Relaxed structures: Rb2PdF6

Films of Rb2PdF6 with (111) faces were cut to different thicknesses. Each has the bulk's composition, and bare surfaces. The in-plane lattice was held at the bulk's, and all atoms relaxed.

Rb2PdF6 (Fm-3m), relaxed in HSE06:
{"group": "Fm-3m", "cell": {"a": 8.719}, "sites": [["F", "24e", 0, 0, 0.2182], ["Pd", "4a", 0, 0, 0], ["Rb", "8c", 0.25, 0.25, 0.25]]}

Rb2PdF6 (Fm-3m), relaxed in r2SCAN:
{"group": "Fm-3m", "cell": {"a": 8.539}, "sites": [["F", "24e", 0, 0, 0.2246], ["Pd", "4a", 0, 0, 0], ["Rb", "8c", 0.25, 0.25, 0.25]]}

Rb2PdF6 (Fm-3m), relaxed in r2SCAN+D3(BJ)-ATM:
{"group": "Fm-3m", "cell": {"a": 8.476}, "sites": [["F", "24e", 0, 0, 0.2261], ["Pd", "4a", 0, 0, 0], ["Rb", "8c", 0.25, 0.25, 0.25]]}

The (111) surface of Rb2PdF6 (Fm-3m), 4.9 Å film, relaxed in HSE06:
9
Lattice="6.1656 0 0 -3.0828 5.3396 0 0 0 15.4722" pbc="T T F"
Rb 0 0 6.606
F 3.083 0.201 6.67
F 1.715 2.569 6.67
F 4.45 2.569 6.67
Pd 3.083 1.78 7.736
F 1.715 0.99 8.802
F 4.45 0.99 8.802
F 3.083 3.359 8.802
Rb 0 3.56 8.866

The (111) surface of Rb2PdF6 (Fm-3m), 4.9 Å film, relaxed in PBEsol:
9
Lattice="6.0556 0 0 -3.0278 5.2443 0 0 0 15.4722" pbc="T T F"
Rb 0 0 6.619
F 3.028 0.158 6.662
F 1.65 2.543 6.662
F 4.405 2.543 6.662
Pd 3.028 1.748 7.736
F 1.65 0.953 8.81
F 4.405 0.953 8.81
F 3.028 3.339 8.81
Rb 0 3.496 8.854

The (111) surface of Rb2PdF6 (Fm-3m), 4.9 Å film, relaxed in r2SCAN:
9
Lattice="6.0384 0 0 -3.0192 5.2294 0 0 0 15.4722" pbc="T T F"
Rb 0 0 6.585
F 3.019 0.152 6.661
F 1.642 2.538 6.661
F 4.397 2.538 6.661
Pd 3.019 1.743 7.736
F 1.642 0.948 8.812
F 4.397 0.948 8.812
F 3.019 3.334 8.812
Rb 0 3.486 8.887

The (111) surface of Rb2PdF6 (Fm-3m), 4.9 Å film, relaxed in r2SCAN+D3(BJ)-ATM:
9
Lattice="5.9939 0 0 -2.997 5.1909 0 0 0 15.4722" pbc="T T F"
Rb 0 0 6.568
F 2.997 0.142 6.659
F 1.621 2.525 6.659
F 4.373 2.525 6.659
Pd 2.997 1.73 7.736
F 1.621 0.936 8.813
F 4.373 0.936 8.813
F 2.997 3.319 8.813
Rb 0 3.461 8.904

The (111) surface of Rb2PdF6 (Fm-3m), 9.9 Å film, relaxed in HSE06:
18
Lattice="6.1656 0 0 -3.0828 5.3396 0 0 0 20.4165" pbc="T T F"
Rb 0 0 6.584
F 3.083 0.206 6.617
F 1.719 2.567 6.617
F 4.446 2.567 6.617
Pd 3.083 1.78 7.68
F 1.733 1.001 8.781
F 4.432 1.001 8.781
F 3.083 3.338 8.781
Rb 0 3.56 8.966
Rb 3.083 1.78 11.451
F 0 2.001 11.636
F -1.35 4.339 11.636
F 1.35 4.339 11.636
Pd 0 3.56 12.736
Rb 0 0 13.832
F -1.363 2.773 13.8
F 1.363 2.773 13.8
F 0 5.134 13.8

The (111) surface of Rb2PdF6 (Fm-3m), 9.9 Å film, relaxed in PBEsol:
18
Lattice="6.0556 0 0 -3.0278 5.2443 0 0 0 20.4165" pbc="T T F"
Rb 0 0 6.641
F 3.028 0.162 6.654
F 1.654 2.541 6.654
F 4.402 2.541 6.654
Pd 3.028 1.748 7.725
F 1.669 0.963 8.833
F 4.387 0.963 8.833
F 3.028 3.318 8.833
Rb 0 3.496 8.987
Rb 3.028 1.748 11.429
F 0 1.927 11.584
F -1.359 4.281 11.584
F 1.359 4.281 11.584
Pd 0 3.496 12.692
Rb 0 0 13.775
F -1.374 2.703 13.763
F 1.374 2.703 13.763
F 0 5.083 13.763

The (111) surface of Rb2PdF6 (Fm-3m), 9.9 Å film, relaxed in r2SCAN:
18
Lattice="6.0384 0 0 -3.0192 5.2294 0 0 0 20.4165" pbc="T T F"
Rb 0 0 6.616
F 3.019 0.156 6.656
F 1.645 2.536 6.656
F 4.393 2.536 6.656
Pd 3.019 1.743 7.729
F 1.659 0.958 8.837
F 4.379 0.958 8.837
F 3.019 3.313 8.837
Rb 0 3.486 8.995
Rb 3.019 1.743 11.421
F 0 1.916 11.579
F -1.36 4.271 11.579
F 1.36 4.271 11.579
Pd 0 3.486 12.688
Rb 0 0 13.8
F -1.374 2.693 13.761
F 1.374 2.693 13.761
F 0 5.073 13.761

The (111) surface of Rb2PdF6 (Fm-3m), 9.9 Å film, relaxed in r2SCAN+D3(BJ)-ATM:
18
Lattice="5.9939 0 0 -2.997 5.1909 0 0 0 20.4165" pbc="T T F"
Rb 0 0 6.611
F 2.997 0.145 6.661
F 1.624 2.523 6.661
F 4.369 2.523 6.661
Pd 2.997 1.73 7.736
F 1.638 0.946 8.845
F 4.356 0.946 8.845
F 2.997 3.3 8.845
Rb 0 3.461 9.004
Rb 2.997 1.73 11.413
F 0 1.891 11.572
F -1.359 4.245 11.572
F 1.359 4.245 11.572
Pd 0 3.461 12.68
Rb 0 0 13.806
F -1.372 2.668 13.755
F 1.372 2.668 13.755
F 0 5.045 13.755

The (111) surface of Rb2PdF6 (Fm-3m), 14.8 Å film, relaxed in HSE06:
27
Lattice="6.1656 0 0 -3.0828 5.3396 0 0 0 25.3609" pbc="T T F"
Rb 0 0 6.546
F 3.083 0.205 6.576
F 1.719 2.567 6.576
F 4.446 2.567 6.576
Pd 3.083 1.78 7.64
F 1.733 1.001 8.74
F 4.432 1.001 8.74
F 3.083 3.338 8.74
Rb 0 3.56 8.915
Rb 3.083 1.78 11.416
F 0 2.006 11.583
F -1.345 4.336 11.583
F 1.345 4.336 11.583
Pd 0 3.56 12.68
F -1.345 2.783 13.778
F 1.345 2.783 13.778
F 0 5.113 13.778
Rb 0 0 13.945
Rb 0 3.56 16.446
F 1.349 0.779 16.621
F 4.816 0.779 16.621
F 3.083 3.781 16.621
Pd 0 0 17.721
F 0 1.574 18.785
Rb 3.083 1.78 18.815
F -1.719 4.552 18.785
F 1.719 4.552 18.785

The (111) surface of Rb2PdF6 (Fm-3m), 14.8 Å film, relaxed in PBEsol:
27
Lattice="6.0556 0 0 -3.0278 5.2443 0 0 0 25.3609" pbc="T T F"
Rb 0 0 6.641
F 3.028 0.162 6.653
F 1.654 2.541 6.653
F 4.401 2.541 6.653
Pd 3.028 1.748 7.724
F 1.669 0.964 8.832
F 4.387 0.964 8.832
F 3.028 3.317 8.832
Rb 0 3.496 8.978
Rb 3.028 1.748 11.437
F 0 1.931 11.575
F -1.355 4.279 11.575
F 1.355 4.279 11.575
Pd 0 3.496 12.68
F -1.355 2.714 13.786
F 1.355 2.714 13.786
F 0 5.061 13.786
Rb 0 0 13.924
Rb 0 3.496 16.382
F 1.359 0.785 16.529
F 4.697 0.785 16.529
F 3.028 3.675 16.529
Pd 0 0 17.637
F 0 1.586 18.708
Rb 3.028 1.748 18.719
F -1.654 4.451 18.708
F 1.654 4.451 18.708

The (111) surface of Rb2PdF6 (Fm-3m), 14.8 Å film, relaxed in r2SCAN:
27
Lattice="6.0384 0 0 -3.0192 5.2294 0 0 0 25.3609" pbc="T T F"
Rb 0 0 6.623
F 3.019 0.157 6.662
F 1.645 2.536 6.662
F 4.393 2.536 6.662
Pd 3.019 1.743 7.735
F 1.66 0.958 8.845
F 4.378 0.958 8.845
F 3.019 3.313 8.845
Rb 0 3.486 8.993
Rb 3.019 1.743 11.438
F 0 1.92 11.574
F -1.357 4.269 11.574
F 1.357 4.269 11.574
Pd 0 3.486 12.68
F -1.357 2.703 13.787
F 1.357 2.703 13.787
F 0 5.053 13.787
Rb 0 0 13.923
Rb 0 3.486 16.367
F 1.359 0.785 16.516
F 4.679 0.785 16.516
F 3.019 3.66 16.516
Pd 0 0 17.626
F 0 1.586 18.699
Rb 3.019 1.743 18.738
F -1.645 4.436 18.699
F 1.645 4.436 18.699

The (111) surface of Rb2PdF6 (Fm-3m), 14.8 Å film, relaxed in r2SCAN+D3(BJ)-ATM:
27
Lattice="5.9939 0 0 -2.997 5.1909 0 0 0 25.3609" pbc="T T F"
Rb 0 0 6.635
F 2.997 0.146 6.684
F 1.625 2.522 6.684
F 4.369 2.522 6.684
Pd 2.997 1.73 7.76
F 1.639 0.946 8.869
F 4.355 0.946 8.869
F 2.997 3.299 8.869
Rb 0 3.461 9.018
Rb 2.997 1.73 11.442
F 0 1.895 11.575
F -1.356 4.244 11.575
F 1.356 4.244 11.575
Pd 0 3.461 12.68
F -1.356 2.678 13.786
F 1.356 2.678 13.786
F 0 5.026 13.786
Rb 0 0 13.919
Rb 0 3.461 16.343
F 1.358 0.784 16.492
F 4.636 0.784 16.492
F 2.997 3.622 16.492
Pd 0 0 17.601
F 0 1.584 18.677
Rb 2.997 1.73 18.726
F -1.625 4.399 18.677
F 1.625 4.399 18.677

The (111) surface of Rb2PdF6 (Fm-3m), 19.8 Å film, relaxed in HSE06:
36
Lattice="6.1656 0 0 -3.0828 5.3396 0 0 0 30.3052" pbc="T T F"
Rb 0 0 6.532
F 3.083 0.205 6.558
F 1.719 2.567 6.558
F 4.447 2.567 6.558
Pd 3.083 1.78 7.621
F 1.733 1.001 8.721
F 4.432 1.001 8.721
F 3.083 3.338 8.721
Rb 0 3.56 8.892
Rb 3.083 1.78 11.392
F 0 2.006 11.552
F -1.346 4.337 11.552
F 1.346 4.337 11.552
Pd 0 3.56 12.649
F -1.345 2.783 13.746
F 1.345 2.783 13.746
F 0 5.113 13.746
Rb 0 0 13.896
Rb 0 3.56 16.41
F 1.345 0.777 16.559
F 4.82 0.777 16.559
F 3.083 3.786 16.559
Pd 0 0 17.656
F 0 1.554 18.753
F -1.737 4.563 18.753
F 1.737 4.563 18.753
Rb 3.083 1.78 18.914
Rb 0 0 21.413
F 3.083 0.221 21.585
F 1.733 2.559 21.585
F 4.432 2.559 21.585
Pd 3.083 1.78 22.684
F 1.719 0.993 23.748
F 4.447 0.993 23.748
F 3.083 3.355 23.748
Rb 0 3.56 23.773

The (111) surface of Rb2PdF6 (Fm-3m), 19.8 Å film, relaxed in PBEsol:
36
Lattice="6.0556 0 0 -3.0278 5.2443 0 0 0 30.3052" pbc="T T F"
Rb 0 0 6.641
F 3.028 0.162 6.653
F 1.654 2.541 6.653
F 4.401 2.541 6.653
Pd 3.028 1.748 7.724
F 1.669 0.964 8.833
F 4.387 0.964 8.833
F 3.028 3.317 8.833
Rb 0 3.496 8.979
Rb 3.028 1.748 11.436
F 0 1.931 11.574
F -1.355 4.279 11.574
F 1.355 4.279 11.574
Pd 0 3.496 12.68
F -1.355 2.714 13.786
F 1.355 2.714 13.786
F 0 5.061 13.786
Rb 0 0 13.916
Rb 0 3.496 16.389
F 1.355 0.782 16.519
F 4.701 0.782 16.519
F 3.028 3.68 16.519
Pd 0 0 17.625
F 0 1.565 18.731
F -1.672 4.462 18.731
F 1.672 4.462 18.731
Rb 3.028 1.748 18.869
Rb 0 0 21.326
F 3.028 0.179 21.472
F 1.669 2.533 21.472
F 4.387 2.533 21.472
Pd 3.028 1.748 22.581
F 1.654 0.955 23.652
F 4.401 0.955 23.652
F 3.028 3.334 23.652
Rb 0 3.496 23.664

The (111) surface of Rb2PdF6 (Fm-3m), 19.8 Å film, relaxed in r2SCAN:
36
Lattice="6.0384 0 0 -3.0192 5.2294 0 0 0 30.3052" pbc="T T F"
Rb 0 0 6.625
F 3.019 0.157 6.663
F 1.645 2.536 6.663
F 4.393 2.536 6.663
Pd 3.019 1.743 7.737
F 1.66 0.958 8.846
F 4.378 0.958 8.846
F 3.019 3.313 8.846
Rb 0 3.486 8.997
Rb 3.019 1.743 11.443
F 0 1.92 11.579
F -1.356 4.269 11.579
F 1.356 4.269 11.579
Pd 0 3.486 12.686
F -1.356 2.703 13.792
F 1.356 2.703 13.792
F 0 5.052 13.792
Rb 0 0 13.921
Rb 0 3.486 16.385
F 1.356 0.783 16.513
F 4.682 0.783 16.513
F 3.019 3.664 16.513
Pd 0 0 17.62
F 0 1.566 18.726
F -1.663 4.446 18.726
F 1.663 4.446 18.726
Rb 3.019 1.743 18.863
Rb 0 0 21.308
F 3.019 0.174 21.459
F 1.66 2.528 21.459
F 4.378 2.528 21.459
Pd 3.019 1.743 22.568
F 1.645 0.95 23.642
F 4.393 0.95 23.642
F 3.019 3.329 23.642
Rb 0 3.486 23.68

The (111) surface of Rb2PdF6 (Fm-3m), 19.8 Å film, relaxed in r2SCAN+D3(BJ)-ATM:
36
Lattice="5.9939 0 0 -2.997 5.1909 0 0 0 30.3052" pbc="T T F"
Rb 0 0 6.647
F 2.997 0.146 6.698
F 1.625 2.522 6.698
F 4.369 2.522 6.698
Pd 2.997 1.73 7.774
F 1.639 0.946 8.883
F 4.355 0.946 8.883
F 2.997 3.298 8.883
Rb 0 3.461 9.034
Rb 2.997 1.73 11.459
F 0 1.895 11.593
F -1.356 4.243 11.593
F 1.356 4.243 11.593
Pd 0 3.461 12.7
F -1.355 2.678 13.805
F 1.355 2.678 13.805
F 0 5.025 13.805
Rb 0 0 13.929
Rb 0 3.461 16.376
F 1.355 0.782 16.5
F 4.639 0.782 16.5
F 2.997 3.626 16.5
Pd 0 0 17.606
F 0 1.565 18.712
F -1.641 4.408 18.712
F 1.641 4.408 18.712
Rb 2.997 1.73 18.847
Rb 0 0 21.271
F 2.997 0.162 21.422
F 1.639 2.514 21.422
F 4.355 2.514 21.422
Pd 2.997 1.73 22.532
F 1.625 0.938 23.607
F 4.369 0.938 23.607
F 2.997 3.314 23.607
Rb 0 3.461 23.658
